Trigonal K3Mn2VO8 from first principles

The starting structure is that of K3V3O8 (P-3m1), with the V on one of its sites replaced by Mn.

VASP relaxed the atoms and the lattice in PBE+U, with PBE PAW potentials (O, K_sv, V_pv, Mn_pv), a 520 eV cutoff, Gaussian smearing of 0.05 eV, U = 3.25 eV on V d, U = 3.9 eV on Mn d and 5×5×3 k-points along the computed cell's own vectors. r2SCAN was run once at that geometry, with no U, from the same starting spins. The spins are collinear and spin–orbit coupling is left out, so no moment has an orbital part. An atom's moment is the part within a sphere round it, so the atoms' moments needn't add up to the cell's. In a test, such moments on V to Ni lay typically 0.2 to 0.4 μB from measured ordered moments. In a test, a search of spin orders like the one below ended with antiparallel spins for three in four known antiferromagnets, and with parallel ones for seven in eight ferromagnets.

Computing times, on virtual CPUs of a shared server
Method | k-points | Work | Runs | Total CPU time
PBE+U (VASP) | 5×5×3 | 1 cell of 14 atoms, relaxed | 9 | 4.1 h
r2SCAN (VASP) | 5×5×3 | 1 cell of 14 atoms, fixed geometry | 1 | 14 min
A total includes any relaxation, mostly from another method's geometry, and further runs for band edges, spin states, other properties or references, whose cells and meshes can differ.

A machine-learned potential finds that the relaxed structure, once disturbed, distorts and gains about 24 meV per atom or more. In a metal, r2SCAN tends to overstate moments. The PBE+U formation energy is against the pure elements, each relaxed by the same method but with no U on V or Mn. It includes the fitted corrections of Wang et al. (2021) that the Materials Project uses: −0.687 eV for each O, −1.700 eV for each V and −1.668 eV for each Mn. In a test on known compounds, such values lay typically 0.05 eV per atom from measured enthalpies, and over 0.18 in one case of ten. It doesn't show whether the crystal is stable against other compounds.

Net spin moment of the 14-atom cell: PBE+U gives 6.00 μB, r2SCAN gives 6.00 μB
Formation energy: PBE+U gives −1.854 eV/atom
Volume: PBE+U gives 14.95 Å³ per atom

In PBE+U the state given has parallel spins, and no gap or one of under 0.1 eV. Its spins started with sizes of 3 μB on V and 5 μB on Mn. The crystal was first relaxed from a start with parallel spins, and two other patterns of signs were then tried at that geometry. The first state is the one given. The nearest other had antiparallel spins that cancel, and lay 2 meV per atom of Mn or V above it. So small a difference leaves the true order open. The relaxation kept the symmetry of the atoms and their starting spins. Any distortions of under 0.02 Å were then averaged out.

The crystal is trigonal, P-3m1 (No. 164), with a = 5.659 Å, c = 7.548 Å. These and the sites are of the conventional cell, and the computed one has 14 atoms.

Element | Site | Position | Spin moment in PBE+U (μB) | Spin moment in r2SCAN (μB)
O | 2d | 2/3, 1/3, 0.0414 | −0.12 | 0.01
O | 6i | 0.3241, 0.1621, 0.3481 | −0.07 | −0.02
K | 1a | 0, 0, 0 | 0.00 | 0.00
K | 2d | 1/3, 2/3, 0.3081 | 0.00 | 0.00
V | 1b | 0, 0, 1/2 | 1.16 | 1.11
Mn | 2d | 2/3, 1/3, 0.2621 | 2.68 | 2.35